Relaxed structures: ScPt2In

Films of ScPt2In with (110) faces were cut to different thicknesses. Each has the bulk's composition, and bare surfaces. The in-plane lattice was held at the bulk's, and all atoms relaxed.

ScPt2In (P4/mmm), relaxed in r2SCAN+SOC:
{"group": "P4/mmm", "cell": {"a": 3.455, "c": 5.901}, "sites": [["In", "1b", 0, 0, 0.5], ["Pt", "2h", 0.5, 0.5, 0.2486], ["Sc", "1a", 0, 0, 0]]}

The (110) surface of ScPt2In (P4/mmm), 7.3 Å film, relaxed in r2SCAN:
12
Lattice="5.9108 0 0 0 4.8871 0 0 0 17.858" pbc="T T F"
In 2.955 2.444 6.262
Pt 1.463 0 6.638
Pt 4.448 0 6.638
Sc 0 2.444 6.584
Sc 0 0 8.929
In 2.955 0 8.929
Pt 1.485 2.444 8.929
Pt 4.426 2.444 8.929
Pt 1.463 0 11.22
Pt 4.448 0 11.22
Sc 0 2.444 11.274
In 2.955 2.444 11.596

The (110) surface of ScPt2In (P4/mmm), 7.3 Å film, relaxed in PBEsol:
12
Lattice="5.8647 0 0 0 4.8579 0 0 0 17.858" pbc="T T F"
In 2.932 2.429 6.291
Pt 1.449 0 6.65
Pt 4.416 0 6.65
Sc 0 2.429 6.589
Sc 0 0 8.929
In 2.932 0 8.929
Pt 1.469 2.429 8.929
Pt 4.396 2.429 8.929
Pt 1.449 0 11.208
Pt 4.416 0 11.208
Sc 0 2.429 11.269
In 2.932 2.429 11.567

The (110) surface of ScPt2In (P4/mmm), 7.3 Å film, relaxed in r2SCAN+SOC:
12
Lattice="5.902 0 0 0 4.8857 0 0 0 17.858" pbc="T T F"
In 2.951 2.443 6.256
Pt 1.467 0 6.637
Pt 4.435 0 6.637
Sc 0 2.443 6.584
Sc 0 0 8.929
In 2.951 0 8.929
Pt 1.485 2.443 8.929
Pt 4.417 2.443 8.929
Pt 1.467 0 11.221
Pt 4.435 0 11.221
Sc 0 2.443 11.274
In 2.951 2.443 11.602

The (110) surface of ScPt2In (P4/mmm), 12.1 Å film, relaxed in r2SCAN:
20
Lattice="5.9108 0 0 0 4.8871 0 0 0 22.7161" pbc="T T F"
In 2.955 2.444 6.24
Sc 0 2.444 6.535
Pt 1.482 0 6.637
Pt 4.429 0 6.637
Sc 0 0 8.888
Pt 1.478 2.444 8.884
Pt 4.432 2.444 8.884
In 2.955 0 8.958
Pt 1.459 0 11.358
Pt 4.452 0 11.358
Sc 0 2.444 11.358
In 2.955 2.444 11.358
Sc 0 0 13.828
In 2.955 0 13.758
Pt 1.478 2.444 13.832
Pt 4.432 2.444 13.832
Pt 1.482 0 16.079
Pt 4.429 0 16.079
Sc 0 2.444 16.181
In 2.955 2.444 16.476

The (110) surface of ScPt2In (P4/mmm), 12.1 Å film, relaxed in PBEsol:
20
Lattice="5.8647 0 0 0 4.8579 0 0 0 22.7161" pbc="T T F"
In 2.932 2.429 6.276
Sc 0 2.429 6.548
Pt 1.469 0 6.67
Pt 4.396 0 6.67
Sc 0 0 8.907
Pt 1.465 2.429 8.881
Pt 4.4 2.429 8.881
In 2.932 0 8.982
Pt 1.444 0 11.358
Pt 4.421 0 11.358
Sc 0 2.429 11.358
In 2.932 2.429 11.358
In 2.932 0 13.734
Sc 0 0 13.809
Pt 1.465 2.429 13.836
Pt 4.4 2.429 13.836
Pt 1.469 0 16.046
Pt 4.396 0 16.046
Sc 0 2.429 16.168
In 2.932 2.429 16.44

The (110) surface of ScPt2In (P4/mmm), 12.1 Å film, relaxed in r2SCAN+SOC:
20
Lattice="5.902 0 0 0 4.8857 0 0 0 22.7161" pbc="T T F"
In 2.951 2.443 6.232
Sc 0 2.443 6.53
Pt 1.487 0 6.645
Pt 4.415 0 6.645
Sc 0 0 8.893
Pt 1.481 2.443 8.87
Pt 4.421 2.443 8.87
In 2.951 0 8.966
Pt 1.46 0 11.358
Pt 4.442 0 11.358
Sc 0 2.443 11.358
In 2.951 2.443 11.358
Sc 0 0 13.823
In 2.951 0 13.75
Pt 1.481 2.443 13.846
Pt 4.421 2.443 13.846
Pt 1.487 0 16.071
Pt 4.415 0 16.071
Sc 0 2.443 16.187
In 2.951 2.443 16.484

The (110) surface of ScPt2In (P4/mmm), 17.0 Å film, relaxed in r2SCAN:
28
Lattice="5.9108 0 0 0 4.8871 0 0 0 27.5741" pbc="T T F"
In 2.955 2.444 6.172
Sc 0 2.444 6.481
Pt 1.484 0 6.658
Pt 4.426 0 6.658
Pt 1.483 2.444 8.794
Pt 4.428 2.444 8.794
Sc 0 0 8.896
In 2.955 0 8.979
Sc 0 2.444 11.3
In 2.955 2.444 11.313
Pt 1.461 0 11.387
Pt 4.45 0 11.387
Sc 0 0 13.787
In 2.955 0 13.787
Pt 1.469 2.444 13.787
Pt 4.441 2.444 13.787
Pt 1.461 0 16.187
Pt 4.45 0 16.187
Sc 0 2.444 16.274
In 2.955 2.444 16.261
In 2.955 0 18.595
Sc 0 0 18.678
Pt 1.483 2.444 18.78
Pt 4.428 2.444 18.78
Pt 1.484 0 20.916
Pt 4.426 0 20.916
Sc 0 2.444 21.093
In 2.955 2.444 21.402

The (110) surface of ScPt2In (P4/mmm), 17.0 Å film, relaxed in PBEsol:
28
Lattice="5.8647 0 0 0 4.8579 0 0 0 27.5741" pbc="T T F"
In 2.932 2.429 6.221
Sc 0 2.429 6.507
Pt 1.471 0 6.706
Pt 4.393 0 6.706
Pt 1.469 2.429 8.802
Pt 4.396 2.429 8.802
Sc 0 0 8.933
In 2.932 0 9.021
Sc 0 2.429 11.309
In 2.932 2.429 11.319
Pt 1.446 0 11.411
Pt 4.419 0 11.411
Sc 0 0 13.787
In 2.932 0 13.787
Pt 1.456 2.429 13.787
Pt 4.408 2.429 13.787
Pt 1.446 0 16.163
Pt 4.419 0 16.163
Sc 0 2.429 16.265
In 2.932 2.429 16.256
Sc 0 0 18.641
In 2.932 0 18.553
Pt 1.469 2.429 18.772
Pt 4.396 2.429 18.772
Pt 1.471 0 20.868
Pt 4.393 0 20.868
Sc 0 2.429 21.067
In 2.932 2.429 21.353

The (110) surface of ScPt2In (P4/mmm), 17.0 Å film, relaxed in r2SCAN+SOC:
28
Lattice="5.902 0 0 0 4.8857 0 0 0 27.5741" pbc="T T F"
In 2.951 2.443 6.171
Sc 0 2.443 6.474
Pt 1.49 0 6.664
Pt 4.412 0 6.664
Pt 1.485 2.443 8.78
Pt 4.417 2.443 8.78
Sc 0 0 8.901
In 2.951 0 8.991
Sc 0 2.443 11.296
In 2.951 2.443 11.308
Pt 1.461 0 11.395
Pt 4.441 0 11.395
Sc 0 0 13.787
In 2.951 0 13.787
Pt 1.471 2.443 13.787
Pt 4.431 2.443 13.787
Pt 1.461 0 16.179
Pt 4.441 0 16.179
Sc 0 2.443 16.278
In 2.951 2.443 16.266
In 2.951 0 18.583
Sc 0 0 18.673
Pt 1.485 2.443 18.795
Pt 4.417 2.443 18.795
Pt 1.49 0 20.91
Pt 4.412 0 20.91
Sc 0 2.443 21.1
In 2.951 2.443 21.403

The (110) surface of ScPt2In (P4/mmm), 21.9 Å film, relaxed in r2SCAN:
36
Lattice="5.9108 0 0 0 4.8871 0 0 0 32.4321" pbc="T T F"
In 2.955 2.444 6.158
Sc 0 2.444 6.45
Pt 1.485 0 6.646
Pt 4.425 0 6.646
Pt 1.482 2.444 8.761
Pt 4.428 2.444 8.761
Sc 0 0 8.886
In 2.955 0 8.98
In 2.955 2.444 11.248
Sc 0 2.444 11.264
Pt 1.462 0 11.411
Pt 4.449 0 11.411
Pt 1.472 2.444 13.706
Pt 4.438 2.444 13.706
Sc 0 0 13.8
In 2.955 0 13.807
Pt 1.465 0 16.216
Pt 4.446 0 16.216
Sc 0 2.444 16.216
In 2.955 2.444 16.216
Sc 0 0 18.632
In 2.955 0 18.625
Pt 1.472 2.444 18.726
Pt 4.438 2.444 18.726
Pt 1.462 0 21.021
Pt 4.449 0 21.021
Sc 0 2.444 21.168
In 2.955 2.444 21.184
Sc 0 0 23.547
In 2.955 0 23.452
Pt 1.482 2.444 23.671
Pt 4.428 2.444 23.671
Pt 1.485 0 25.787
Pt 4.425 0 25.787
Sc 0 2.444 25.982
In 2.955 2.444 26.274

The (110) surface of ScPt2In (P4/mmm), 21.9 Å film, relaxed in PBEsol:
36
Lattice="5.8647 0 0 0 4.8579 0 0 0 32.4321" pbc="T T F"
In 2.932 2.429 6.217
Sc 0 2.429 6.487
Pt 1.472 0 6.708
Pt 4.392 0 6.708
Pt 1.469 2.429 8.78
Pt 4.396 2.429 8.78
Sc 0 0 8.938
In 2.932 0 9.038
Sc 0 2.429 11.284
In 2.932 2.429 11.263
Pt 1.448 0 11.454
Pt 4.417 0 11.454
Pt 1.459 2.429 13.708
Pt 4.406 2.429 13.708
Sc 0 0 13.82
In 2.932 0 13.829
Pt 1.45 0 16.216
Pt 4.415 0 16.216
Sc 0 2.429 16.216
In 2.932 2.429 16.216
Sc 0 0 18.612
In 2.932 0 18.603
Pt 1.459 2.429 18.724
Pt 4.406 2.429 18.724
Pt 1.448 0 20.978
Pt 4.417 0 20.978
Sc 0 2.429 21.149
In 2.932 2.429 21.169
In 2.932 0 23.394
Sc 0 0 23.494
Pt 1.469 2.429 23.652
Pt 4.396 2.429 23.652
Pt 1.472 0 25.724
Pt 4.392 0 25.724
Sc 0 2.429 25.945
In 2.932 2.429 26.215

The (110) surface of ScPt2In (P4/mmm), 21.9 Å film, relaxed in r2SCAN+SOC:
36
Lattice="5.902 0 0 0 4.8857 0 0 0 32.4321" pbc="T T F"
In 2.951 2.443 6.152
Sc 0 2.443 6.44
Pt 1.491 0 6.652
Pt 4.411 0 6.652
Pt 1.484 2.443 8.743
Pt 4.418 2.443 8.743
Sc 0 0 8.891
In 2.951 0 8.993
In 2.951 2.443 11.236
Sc 0 2.443 11.257
Pt 1.463 0 11.423
Pt 4.439 0 11.423
Pt 1.475 2.443 13.695
Pt 4.427 2.443 13.695
Sc 0 0 13.802
In 2.951 0 13.814
Pt 1.464 0 16.216
Pt 4.438 0 16.216
Sc 0 2.443 16.216
In 2.951 2.443 16.216
Sc 0 0 18.63
In 2.951 0 18.618
Pt 1.475 2.443 18.737
Pt 4.427 2.443 18.737
Pt 1.463 0 21.01
Pt 4.439 0 21.01
Sc 0 2.443 21.175
In 2.951 2.443 21.196
In 2.951 0 23.439
Sc 0 0 23.541
Pt 1.484 2.443 23.69
Pt 4.418 2.443 23.69
Pt 1.491 0 25.78
Pt 4.411 0 25.78
Sc 0 2.443 25.992
In 2.951 2.443 26.28
